Relaxed structures: W3MoN4

In W3MoN4, every Mo atom was replaced by Ti, V or Ta. Each began in the structure of W3MoN4, and the atoms and the lattice relaxed within its symmetry.

W3MoN4 (Pm), relaxed in PBEsol:
{"group": "Pm", "cell": {"a": 5.016, "b": 2.896, "c": 6.353, "beta": 90.03}, "sites": [["Mo", "1b", 0.6668, 0.5, 0.8432], ["N", "1a", 0.166, 0, 0.5333], ["N", "1a", 0.8355, 0, 0.0307], ["N", "1b", 0.3308, 0.5, 0.0323], ["N", "1b", 0.6674, 0.5, 0.5298], ["W", "1a", 0.1668, 0, 0.8452], ["W", "1a", 0.8337, 0, 0.3417], ["W", "1b", 0.333, 0.5, 0.3437]]}

W3MoN4 (Pm), relaxed in r2SCAN+SOC:
{"group": "Pm", "cell": {"a": 5.039, "b": 2.91, "c": 6.375, "beta": 90.05}, "sites": [["Mo", "1b", 0.6665, 0.5, 0.8424], ["N", "1a", 0.1662, 0, 0.5342], ["N", "1a", 0.836, 0, 0.031], ["N", "1b", 0.33, 0.5, 0.0331], ["N", "1b", 0.6674, 0.5, 0.5284], ["W", "1a", 0.1674, 0, 0.8458], ["W", "1a", 0.8344, 0, 0.3411], ["W", "1b", 0.3322, 0.5, 0.344]]}

W3TiN4 (Pm), relaxed in r2SCAN:
{"group": "Pm", "cell": {"a": 5.5, "b": 3.04, "c": 5.562, "beta": 99.7}, "sites": [["N", "1a", 0.1445, 0, 0.5101], ["N", "1a", 0.8207, 0, 0.0615], ["N", "1b", 0.2338, 0.5, 0.9181], ["N", "1b", 0.7389, 0.5, 0.4742], ["Ti", "1b", 0.6095, 0.5, 0.1067], ["W", "1a", 0.1863, 0, 0.1635], ["W", "1a", 0.8651, 0, 0.7082], ["W", "1b", 0.4012, 0.5, 0.5575]]}

W3TiN4 (Pm), relaxed in PBEsol:
{"group": "Pm", "cell": {"a": 5.487, "b": 3.008, "c": 5.538, "beta": 99.47}, "sites": [["N", "1a", 0.1437, 0, 0.5104], ["N", "1a", 0.8228, 0, 0.0642], ["N", "1b", 0.2319, 0.5, 0.9152], ["N", "1b", 0.7386, 0.5, 0.4728], ["Ti", "1b", 0.6085, 0.5, 0.1043], ["W", "1a", 0.1862, 0, 0.1629], ["W", "1a", 0.8661, 0, 0.7094], ["W", "1b", 0.4022, 0.5, 0.5609]]}

W3TiN4 (Pm), relaxed in r2SCAN+SOC:
{"group": "Pm", "cell": {"a": 5.501, "b": 3.038, "c": 5.561, "beta": 99.67}, "sites": [["N", "1a", 0.1442, 0, 0.5103], ["N", "1a", 0.8211, 0, 0.0615], ["N", "1b", 0.2343, 0.5, 0.9181], ["N", "1b", 0.7387, 0.5, 0.474], ["Ti", "1b", 0.6096, 0.5, 0.1065], ["W", "1a", 0.1864, 0, 0.1635], ["W", "1a", 0.8647, 0, 0.7081], ["W", "1b", 0.4011, 0.5, 0.5579]]}

W3VN4 (Pm), relaxed in PBEsol:
{"group": "Pm", "cell": {"a": 5.4, "b": 2.955, "c": 5.677, "beta": 93.43}, "sites": [["N", "1a", 0.0307, 0, 0.7887], ["N", "1a", 0.5567, 0, 0.2073], ["N", "1b", 0.473, 0.5, 0.633], ["N", "1b", 0.9697, 0.5, 0.3844], ["V", "1b", 0.8238, 0.5, 0.683], ["W", "1a", 0.4007, 0, 0.8787], ["W", "1a", 0.9227, 0, 0.1222], ["W", "1b", 0.3227, 0.5, 0.3027]]}

W3VN4 (Pm), relaxed in r2SCAN+SOC:
{"group": "Pm", "cell": {"a": 5.387, "b": 3.013, "c": 5.671, "beta": 94.2}, "sites": [["N", "1a", 0.0276, 0, 0.7837], ["N", "1a", 0.5557, 0, 0.2105], ["N", "1b", 0.4731, 0.5, 0.638], ["N", "1b", 0.9706, 0.5, 0.3824], ["V", "1b", 0.8245, 0.5, 0.6834], ["W", "1a", 0.3988, 0, 0.8823], ["W", "1a", 0.9278, 0, 0.1217], ["W", "1b", 0.3219, 0.5, 0.2981]]}

W3TaN4 (Pm), relaxed in PBEsol:
{"group": "Pm", "cell": {"a": 5.11, "b": 2.974, "c": 6.249, "beta": 90.49}, "sites": [["N", "1a", 0.1886, 0, 0.5235], ["N", "1a", 0.8482, 0, 0.0374], ["N", "1b", 0.3074, 0.5, 0.0238], ["N", "1b", 0.6598, 0.5, 0.5347], ["Ta", "1b", 0.6644, 0.5, 0.8584], ["W", "1a", 0.164, 0, 0.8333], ["W", "1a", 0.8334, 0, 0.3533], ["W", "1b", 0.3343, 0.5, 0.3356]]}

W3TaN4 (Pm), relaxed in r2SCAN+SOC:
{"group": "Pm", "cell": {"a": 5.125, "b": 2.998, "c": 6.257, "beta": 90.47}, "sites": [["N", "1a", 0.1887, 0, 0.5217], ["N", "1a", 0.8467, 0, 0.0368], ["N", "1b", 0.307, 0.5, 0.0217], ["N", "1b", 0.6618, 0.5, 0.5385], ["Ta", "1b", 0.6668, 0.5, 0.862], ["W", "1a", 0.1631, 0, 0.8305], ["W", "1a", 0.8285, 0, 0.3545], ["W", "1b", 0.3374, 0.5, 0.3344]]}
